Relaxed structures: MgZn2CrN4

In MgZn2CrN4, one Zn atom in 8 was replaced by Ga or Cd. All runs used one cell of 32 atoms, in which the atoms and the lattice relaxed.

MgZn2CrN4 (Pmn21), relaxed in r2SCAN:
{"group": "Pmn2_1", "cell": {"a": 6.429, "b": 5.511, "c": 5.2}, "sites": [["Cr", "2a", 0, 0.1768, 0.5054], ["Mg", "2a", 0, 0.8446, 0.9992], ["N", "2a", 0, 0.1874, 0.8369], ["N", "2a", 0, 0.8752, 0.4029], ["N", "4b", 0.223, 0.323, 0.3923], ["Zn", "4b", 0.2466, 0.6694, 0.5065]]}

MgZn2CrN4 (Pmn21), relaxed in PBEsol:
{"group": "Pmn2_1", "cell": {"a": 6.414, "b": 5.489, "c": 5.196}, "sites": [["Cr", "2a", 0, 0.1772, 0.5052], ["Mg", "2a", 0, 0.8444, 0.9995], ["N", "2a", 0, 0.1895, 0.8373], ["N", "2a", 0, 0.8738, 0.4039], ["N", "4b", 0.2229, 0.3241, 0.391], ["Zn", "4b", 0.2465, 0.6694, 0.5071]]}

MgZn2CrN4 (Pmn21), relaxed in r2SCAN+rVV10:
{"group": "Pmn2_1", "cell": {"a": 6.413, "b": 5.496, "c": 5.188}, "sites": [["Cr", "2a", 0, 0.1768, 0.5054], ["Mg", "2a", 0, 0.8442, 0.9992], ["N", "2a", 0, 0.1873, 0.8373], ["N", "2a", 0, 0.8746, 0.4025], ["N", "4b", 0.2233, 0.3233, 0.3922], ["Zn", "4b", 0.2466, 0.6694, 0.5066]]}

Ga substituting for Zn in MgZn2CrN4 (Pmn21), 1 in 8, spin-polarized, relaxed in r2SCAN:
32
Lattice="-0.002 -5.5003 -5.1862 0.0055 5.5092 -5.1956 6.4537 0.0088 -5.1931" pbc="T T T"
Cr 6.447 0.991 -12.951
N 6.446 1.035 -11.237
N 4.683 -1.788 -10.951
N 3.236 0.725 -10.884
Cr 3.245 -0.962 -10.369
Mg 6.446 -0.857 -10.397
Zn 4.816 1.831 -10.359
Zn 4.823 -3.675 -10.345
N 3.221 -1.024 -8.616
N 3.185 4.467 -8.578
N 5.017 -3.718 -8.332
N 0.003 -0.669 -8.307
N 5.031 1.765 -8.346
N 1.458 1.851 -8.333
Mg 3.231 -4.622 -7.774
Zn 1.599 -1.796 -7.768
Zn 4.846 -1.789 -7.761
Mg 3.226 0.859 -7.789
Ga 1.605 3.698 -7.758
Zn 4.866 3.7 -7.76
N 0.008 -4.464 -6.037
N 1.763 3.714 -5.83
N 1.794 -1.765 -5.749
N 4.654 -1.76 -5.733
N 3.221 0.694 -5.672
Zn 1.651 -3.691 -5.154
Cr 3.214 -0.968 -5.159
Zn 1.625 1.838 -5.163
Mg 0.007 4.644 -5.211
N 1.432 1.778 -3.153
N 0.053 -0.743 -3.094
Cr 0.011 0.973 -2.565

Ga substituting for Zn in MgZn2CrN4 (Pmn21), 1 in 8, spin-polarized, relaxed in PBEsol:
32
Lattice="-0.0012 -5.4818 -5.1863 0.0059 5.487 -5.1918 6.4373 0.0067 -5.1919" pbc="T T T"
Cr 6.432 0.984 -12.947
N 6.426 1.042 -11.226
N 4.656 -1.772 -10.949
N 3.231 0.701 -10.878
Cr 3.231 -0.964 -10.362
Mg 6.434 -0.852 -10.389
Mg 6.439 4.636 -10.391
Zn 4.814 -3.671 -10.345
Zn 4.811 1.825 -10.343
N 3.215 -1.037 -8.634
N 3.184 4.445 -8.576
N 5.005 -3.696 -8.347
N 0.004 -0.684 -8.293
N 1.46 1.836 -8.333
N 5.01 1.765 -8.347
Mg 3.226 -4.6 -7.785
Zn 1.585 -1.801 -7.753
Mg 3.221 0.855 -7.781
Ga 1.605 3.681 -7.761
Zn 4.852 3.682 -7.762
Zn 4.843 -1.795 -7.747
N 0.015 -4.436 -6.027
N 1.787 -1.771 -5.755
N 1.767 3.705 -5.821
N 4.645 -1.766 -5.743
N 3.215 0.7 -5.673
Cr 3.209 -0.966 -5.161
Zn 1.622 1.819 -5.159
Zn 1.642 -3.675 -5.145
N 1.431 1.78 -3.163
N 0.045 -0.749 -3.086
Cr 0.009 0.972 -2.564

Ga substituting for Zn in MgZn2CrN4 (Pmn21), 1 in 8, spin-polarized, relaxed in r2SCAN+rVV10:
32
Lattice="-0.0019 -5.4856 -5.1742 0.0054 5.4943 -5.1835 6.4395 0.0086 -5.181" pbc="T T T"
Cr 6.433 0.987 -12.921
N 6.432 1.032 -11.208
N 4.674 -1.784 -10.926
N 3.23 0.724 -10.861
Mg 6.432 -0.856 -10.373
Zn 4.813 -3.666 -10.32
Cr 3.238 -0.96 -10.345
Zn 4.806 1.825 -10.334
N 3.213 -1.021 -8.596
N 3.179 4.457 -8.557
N 5.004 -3.707 -8.314
N 0.003 -0.671 -8.288
N 1.457 1.845 -8.314
N 5.017 1.762 -8.327
Mg 3.224 -4.606 -7.757
Mg 3.219 0.859 -7.771
Zn 1.594 -1.792 -7.749
Zn 4.835 -1.784 -7.742
Ga 1.602 3.688 -7.74
Zn 4.855 3.69 -7.742
N 0.008 -4.453 -6.02
N 1.758 3.704 -5.816
N 1.788 -1.762 -5.736
N 4.646 -1.756 -5.72
N 3.215 0.696 -5.661
Mg 0.007 4.629 -5.198
Zn 1.647 -3.681 -5.142
Cr 3.207 -0.964 -5.147
Zn 1.622 1.832 -5.15
N 0.051 -0.744 -3.089
N 1.43 1.774 -3.146
Cr 0.01 0.97 -2.559

Cd substituting for Zn in MgZn2CrN4 (Pmn21), 1 in 8, relaxed in r2SCAN:
32
Lattice="-0.0076 -5.5614 -5.2432 -0.0049 5.5564 -5.238 6.4453 -0.0009 -5.2328" pbc="T T T"
N 6.424 -0.729 -13.539
N 6.416 -4.555 -11.352
N 4.622 -1.816 -11.028
N 3.225 0.675 -10.977
Mg 6.416 -0.851 -10.547
Zn 4.8 -3.731 -10.448
Cr 3.209 -0.989 -10.409
Zn 4.807 1.85 -10.443
Mg 6.408 4.705 -10.399
N 3.34 4.609 -8.77
N 3.225 -1.052 -8.686
N 6.311 -0.602 -8.457
N 1.442 1.634 -8.491
N 5.031 -3.766 -8.44
N 4.994 1.847 -8.426
Mg 3.254 0.836 -7.88
Mg 3.248 -4.664 -7.844
Zn 1.595 -1.853 -7.8
Zn 4.846 -1.856 -7.832
Cr -0.003 0.952 -7.83
Cr 6.418 1.008 -7.839
Cd 1.559 3.712 -7.828
Zn 4.847 3.719 -7.787
N 0.008 1.068 -6.104
N 1.781 -1.804 -5.769
N 4.668 -1.791 -5.831
N 3.218 0.697 -5.786
N 1.759 3.763 -5.641
Zn 1.621 -3.747 -5.261
Cr 3.243 -0.962 -5.239
Zn 1.634 1.809 -5.165
N 1.447 1.788 -3.161

Cd substituting for Zn in MgZn2CrN4 (Pmn21), 1 in 8, relaxed in PBEsol:
32
Lattice="-0.0079 -5.5365 -5.2382 -0.0051 5.5322 -5.2337 6.4293 -0.0005 -5.2279" pbc="T T T"
N 6.41 -0.73 -13.521
N 6.4 -4.522 -11.339
N 4.61 -1.815 -11.024
N 3.218 0.681 -10.961
Mg 6.4 -0.849 -10.537
Zn 4.787 -3.716 -10.435
Cr 3.201 -0.985 -10.402
Zn 4.795 1.843 -10.43
Mg 6.39 4.685 -10.387
N 3.33 4.575 -8.759
N 3.215 -1.058 -8.677
N 1.439 1.637 -8.49
N 5.018 -3.745 -8.439
N 6.294 -0.608 -8.445
N 4.986 1.845 -8.427
Mg 3.247 0.836 -7.872
Mg 3.239 -4.643 -7.833
Zn 1.591 -1.845 -7.79
Zn 4.834 -1.849 -7.822
Cr -0.003 0.953 -7.823
Cr 6.404 1.006 -7.833
Cd 1.555 3.7 -7.815
Zn 4.835 3.703 -7.776
N 0.008 1.076 -6.096
N 1.777 -1.802 -5.774
N 4.654 -1.789 -5.832
N 3.21 0.702 -5.775
N 1.753 3.741 -5.644
Zn 1.617 -3.73 -5.253
Cr 3.233 -0.961 -5.236
Zn 1.63 1.8 -5.159
N 1.445 1.786 -3.165

Cd substituting for Zn in MgZn2CrN4 (Pmn21), 1 in 8, relaxed in r2SCAN+rVV10:
32
Lattice="-0.0076 -5.5459 -5.2311 -0.0055 5.5405 -5.2253 6.4281 -0.0015 -5.2201" pbc="T T T"
N 6.407 -0.731 -13.506
N 6.398 -4.545 -11.323
N 4.611 -1.814 -11.002
N 3.217 0.675 -10.952
Mg 6.398 -0.851 -10.524
Zn 4.787 -3.722 -10.423
Cr 3.2 -0.986 -10.384
Zn 4.793 1.845 -10.418
Mg 6.389 4.689 -10.371
N 3.216 -1.049 -8.662
N 3.331 4.597 -8.747
N 1.441 1.63 -8.472
N 5.016 -3.755 -8.421
N 6.293 -0.603 -8.441
N 4.98 1.843 -8.408
Mg 3.246 0.836 -7.862
Mg 3.24 -4.649 -7.824
Zn 4.834 -1.852 -7.813
Zn 1.591 -1.849 -7.78
Cr -0.003 0.949 -7.812
Cr 6.401 1.004 -7.821
Cd 1.554 3.702 -7.808
Zn 4.832 3.708 -7.766
N 0.008 1.066 -6.088
N 1.774 -1.801 -5.756
N 4.657 -1.788 -5.818
N 3.209 0.698 -5.775
N 1.75 3.751 -5.627
Zn 1.616 -3.737 -5.249
Cr 3.234 -0.96 -5.227
Zn 1.63 1.803 -5.152
N 1.446 1.783 -3.153
